Relaxed structures: Ge3N4

One point defect at a time was put into Ge3N4: Ge vacancy; F interstitial. The perfect cell has 28 atoms. Its lattice was held, and the atoms relaxed.

A neutral Ge vacancy in Ge3N4 (I-43d), 28-atom cell, spin-polarized, relaxed in PBE (VASP):
{"group": "P-4", "cell": {"a": 6.874, "c": 6.874}, "sites": [["Ge", "1d", 0.5, 0.5, 0.5], ["Ge", "2g", 0, 0.5, 0.7527], ["Ge", "4h", 0.123, 0.2488, 0.3716], ["Ge", "4h", 0.244, 0.6233, 0.1286], ["N", "4h", 0.0183, 0.7297, 0.6057], ["N", "4h", 0.0191, 0.7667, 0.1454], ["N", "4h", 0.2181, 0.4635, 0.9095], ["N", "4h", 0.2837, 0.4654, 0.3467]]}

A neutral F interstitial in Ge3N4 (I-43d), 28-atom cell, spin-polarized, relaxed in PBE (VASP):
{"group": "P-4", "cell": {"a": 6.874, "c": 6.874}, "sites": [["F", "1c", 0.5, 0.5, 0], ["Ge", "1a", 0, 0, 0], ["Ge", "1d", 0.5, 0.5, 0.5], ["Ge", "2g", 0, 0.5, 0.7386], ["Ge", "4h", 0.125, 0.2499, 0.3733], ["Ge", "4h", 0.2496, 0.6238, 0.119], ["N", "4h", 0.0306, 0.7827, 0.1567], ["N", "4h", 0.0327, 0.7205, 0.5892], ["N", "4h", 0.1944, 0.4535, 0.9089], ["N", "4h", 0.2814, 0.4684, 0.3421]]}
